Computed properties of Hf3Rh2Cu (P4/mmm)

Hf3Rh2Cu was derived from Hf3Co2Cu (P4/mmm) by replacing Co by Rh.

Structure relaxed by r2SCAN in our DFT code. Relaxed separately: the hybrid HSE06 (our DFT code), PBEsol (our DFT code) and the machine-learned potential SevenNet-l3i5.

Computing times, on virtual CPUs of a shared AMD EPYC server
Method | k-points | One run
r2SCAN (our DFT code) | 13×13×4 | 57 s on 1 CPU
PBEsol (our DFT code) | 13×13×4 | 41 s on 1 CPU
LAK (VASP) | 13×13×4 | not given
MS-PBEl (VASP) | 13×13×4 | not given
HSE06 (our DFT code) | 11×11×3 | 37 s on 6 CPUs
SevenNet-l3i5 | n/a | under 1 s on 1 CPU
One run is the wall time to compute the 6-atom cell from scratch, at fixed geometry with those k-points, plus any analysis of its bands, orbitals and charges, which differs between methods.

HSE06 tends to make a metal's bands too wide and its moments too large, so a GGA is often nearer to measurement. The density of states is a broadened average over interpolated bands, and can be 20% or more from the value at the Fermi level itself.

Formation energy (eV/atom): r2SCAN gives −0.638, HSE06 gives −0.704, PBEsol gives −0.602, SevenNet-l3i5 gives −0.647
Volume per atom (Å³): r2SCAN gives 17.04, HSE06 gives 17.17, PBEsol gives 16.71, SevenNet-l3i5 gives 17.35
Bulk modulus (GPa): HSE06 gives 165, PBEsol gives 174, SevenNet-l3i5 gives 160
Density of states at E_F (states/eV per atom): r2SCAN gives 0.70, HSE06 gives 0.54, PBEsol gives 0.73
Highest phonon at Γ (cm⁻¹): r2SCAN gives 160, HSE06 gives 161, PBEsol gives 160, SevenNet-l3i5 gives 138

It has no band gap in r2SCAN, and the states at the Fermi level are mainly Hf d and Rh d. It has none in HSE06 either.

At 0 K, r2SCAN finds no imaginary vibration at the zone centre, though SevenNet-l3i5 finds it unstable, with imaginary vibration in a supercell of 24 atoms (down to 60i cm⁻¹).

The crystal is tetragonal (P4/mmm). Its primitive cell in JSON:
{"lattice_angstrom": [[3.2639, 0.0, 0.0], [0.0, 3.2639, 0.0], [0.0, 0.0, 9.597]], "species": ["Rh", "Rh", "Cu", "Hf", "Hf", "Hf"], "fractional": [[0.5, 0.5, 0.1665], [0.5, 0.5, 0.8335], [0.5, 0.5, 0.5], [0.0, 0.0, 0.0], [0.0, 0.0, 0.3344], [0.0, 0.0, 0.6656]]}